Relaxed structures: La2FeScO6

A uniaxial stress strained La2FeScO6 along [0001]. Positive strain is tensile. The atoms and the rest of the lattice relaxed, so that the only stress is the imposed one.

La2FeScO6 (R-3), spin-polarized, relaxed in PBE (VASP) (doubtful: the run may have ended in a false, metastable or unconverged electronic or spin state):
{"group": "R-3", "cell": {"a": 5.637, "c": 13.411}, "sites": [["Fe", "3b", 0, 0, 0.5], ["La", "6c", 0, 0, 0.2539], ["O", "18f", 0.0141, 0.4366, 0.2484], ["Sc", "3a", 0, 0, 0]]}

La2FeScO6 (R-3), -3% uniaxial strain along [0001], spin-polarized, relaxed in PBE (VASP) (doubtful: the run may have ended in a false, metastable or unconverged electronic or spin state):
{"group": "R-3", "cell": {"a": 5.687, "c": 13.008}, "sites": [["Fe", "3b", 0, 0, 0.5], ["La", "6c", 0, 0, 0.2558], ["O", "18f", 0.0145, 0.4346, 0.2486], ["Sc", "3a", 0, 0, 0]]}

La2FeScO6 (R-3), -1.5% uniaxial strain along [0001], spin-polarized, relaxed in PBE (VASP) (doubtful: the run may have ended in a false, metastable or unconverged electronic or spin state):
{"group": "R-3", "cell": {"a": 5.661, "c": 13.209}, "sites": [["Fe", "3b", 0, 0, 0.5], ["La", "6c", 0, 0, 0.2549], ["O", "18f", 0.0144, 0.4357, 0.2485], ["Sc", "3a", 0, 0, 0]]}

La2FeScO6 (R-3), +1.5% uniaxial strain along [0001], spin-polarized, relaxed in PBE (VASP) (doubtful: the run may have ended in a false, metastable or unconverged electronic or spin state):
{"group": "R-3", "cell": {"a": 5.613, "c": 13.611}, "sites": [["Fe", "3b", 0, 0, 0.5], ["La", "6c", 0, 0, 0.2526], ["O", "18f", 0.0137, 0.4375, 0.2482], ["Sc", "3a", 0, 0, 0]]}

La2FeScO6 (R-3), +3% uniaxial strain along [0001], spin-polarized, relaxed in PBE (VASP) (doubtful: the cells may be in different spin or electronic states, so their differences needn't come from the stated change):
{"group": "R-3", "cell": {"a": 5.646, "c": 13.812}, "sites": [["Fe", "3b", 0, 0, 0.5], ["La", "6c", 0, 0, 0.2526], ["O", "18f", 0.0103, 0.4298, 0.2485], ["Sc", "3a", 0, 0, 0]]}

La2FeScO6 (R-3), +3% uniaxial strain along [0001], other dimensions held, spin-polarized, relaxed in PBE (VASP) (doubtful: the cells may be in different spin or electronic states, so their differences needn't come from the stated change):
{"group": "R-3", "cell": {"a": 5.637, "c": 13.812}, "sites": [["Fe", "3b", 0, 0, 0.5], ["La", "6c", 0, 0, 0.2523], ["O", "18f", 0.01, 0.43, 0.2485], ["Sc", "3a", 0, 0, 0]]}
